Trigonal YGa2In2N5 from first principles

YGa2In2N5 was derived from YSc2In2N5 (R3m; itself made from ScN by substitution) by replacing Sc by Ga.

LDA: plane-wave DFT (VASP), gave the structure
PET-OMat-S: machine-learned potential, relaxed for itself

Computing times, on virtual CPUs of a shared server
Method | k-points | One run
LDA (VASP) | 9×9×9 | 3.6 min on 2 CPUs
PET-OMat-S | n/a | under 1 s on 1 CPU
One run is the wall time to compute the 10-atom cell from scratch, at fixed geometry with those k-points, plus any analysis of its bands, orbitals and charges, which differs between methods.

A machine-learned potential finds that this structure, once disturbed, distorts and gains at least 77 meV per atom.

The crystal is trigonal (R3m). Its primitive cell in extended XYZ format, in Å:
10
Lattice="1.5998 -2.771 0 1.5998 2.771 0 -1.5998 0.9237 12.8492" pbc="T T T"
N 0 0 11.481
N 1.6 0.924 8.754
N 0 1.847 6.427
N 0 0 4.109
N 1.6 0.924 1.325
Ga 0 0 7.619
Ga 1.6 0.924 5.257
Y 1.6 -0.924 2.722
In 1.6 0.924 12.838
In 0 1.847 10.139

Y has 6 N at 2.31 to 2.32 Å; In has 6 N at 2.28 to 2.31 Å; Ga has 6 N at 2.17 to 2.20 Å.

Property | Method and value
Band gap (eV) | LDA gives 0.85
Formation energy (eV/atom) | LDA gives −0.490, PET-OMat-S gives −0.190
Volume per atom (Å³) | LDA gives 11.39, PET-OMat-S gives 12.09
Harmonic-mean electron mass (m_e) | LDA gives 0.251

In LDA the valence edge is mainly N p; the conduction edge is mainly Ga s and In s.

At 0 K, PET-OMat-S finds it unstable, with imaginary vibration at the zone centre (down to 202i cm⁻¹).